Relaxed structures: Au3CuIn2

The outermost plane of In on both faces of a (110) film of Au3CuIn2 was replaced by Al, Ga or Sn. The film has 18 atoms in its cell. They relaxed, at the in-plane lattice that an earlier step gave it.

A (110) film of Au3CuIn2, about 8 Å thick, relaxed in PBEsol:
18
Lattice="8.5721 0 0 0 4.9794 0 0 0 18.0114" pbc="T T F"
In 4.296 0 6.34
In 0.009 2.49 6.331
Au 7.181 0 6.458
Au 5.596 2.49 6.456
Au 1.564 0 6.615
Cu 2.825 2.49 6.686
Cu 2.862 0 9.006
Au 5.568 0 9.006
In 8.554 0 9.006
Au 1.49 2.49 9.006
In 4.267 2.49 9.006
Au 7.182 2.49 9.006
Cu 2.825 2.49 11.325
Au 1.564 0 11.396
Au 7.181 0 11.553
Au 5.596 2.49 11.555
In 4.296 0 11.671
In 0.009 2.49 11.681

A (110) film of Au3CuIn2, about 8 Å thick, with Al for the outermost In, relaxed in PBEsol:
18
Lattice="8.5721 0 0 0 4.9794 0 0 0 18.3499" pbc="T T F"
Au 7.245 0 6.694
Au 5.525 2.49 6.673
Au 1.673 0 6.817
Al 4.334 0 6.831
Cu 2.789 2.49 6.86
Al 8.506 2.49 6.864
In 0.016 0 9.175
Cu 2.899 0 9.175
Au 5.562 0 9.175
Au 1.442 2.49 9.175
In 4.22 2.49 9.175
Au 7.151 2.49 9.175
Au 1.673 0 11.533
Al 4.334 0 11.519
Cu 2.789 2.49 11.49
Al 8.506 2.49 11.486
Au 7.245 0 11.656
Au 5.525 2.49 11.677

A (110) film of Au3CuIn2, about 8 Å thick, with Ga for the outermost In, relaxed in PBEsol:
18
Lattice="8.5721 0 0 0 4.9794 0 0 0 18.3499" pbc="T T F"
Ga 4.341 0 6.732
Au 7.235 0 6.715
Au 5.493 2.49 6.67
Au 1.683 0 6.826
Ga 8.522 2.49 6.768
Cu 2.765 2.49 6.868
In 0.034 0 9.175
Cu 2.907 0 9.175
Au 5.57 0 9.175
Au 1.463 2.49 9.175
In 4.229 2.49 9.175
Au 7.154 2.49 9.175
Au 1.683 0 11.524
Cu 2.765 2.49 11.482
Ga 4.341 0 11.618
Au 7.235 0 11.635
Ga 8.522 2.49 11.582
Au 5.493 2.49 11.68

A (110) film of Au3CuIn2, about 8 Å thick, with Sn for the outermost In, relaxed in PBEsol:
18
Lattice="8.5721 0 0 0 4.9794 0 0 0 18.3499" pbc="T T F"
Sn 0.015 2.49 6.55
Sn 4.293 0 6.564
Au 7.18 0 6.598
Au 5.571 2.49 6.565
Au 1.564 0 6.73
Cu 2.824 2.49 6.83
Cu 2.847 0 9.175
Au 5.583 0 9.175
In 8.568 0 9.175
Au 1.511 2.49 9.175
In 4.288 2.49 9.175
Au 7.17 2.49 9.175
Cu 2.824 2.49 11.519
Au 1.564 0 11.62
Sn 4.293 0 11.786
Au 7.18 0 11.752
Sn 0.015 2.49 11.8
Au 5.571 2.49 11.785
